Relaxed structures: InN

Films of InN with (001) faces were cut to different thicknesses. Each has the bulk's composition, and bare surfaces. The in-plane lattice was held at the bulk's, and all atoms relaxed.

The (001) surface of InN (Fm-3m), 20.9 Å film, relaxed in PBEsol (VASP):
18
Lattice="3.2882 0 0 0 3.2882 0 0 0 31.6007" pbc="T T F"
N 0 0 6.508
In 1.644 1.644 6.52
In 0 0 8.817
N 1.644 1.644 8.822
N 0 0 11.146
In 1.644 1.644 11.146
In 0 0 13.473
N 1.644 1.644 13.473
N 0 0 15.8
In 1.644 1.644 15.8
In 0 0 18.128
N 1.644 1.644 18.127
N 0 0 20.455
In 1.644 1.644 20.454
In 0 0 22.784
N 1.644 1.644 22.779
N 0 0 25.092
In 1.644 1.644 25.08
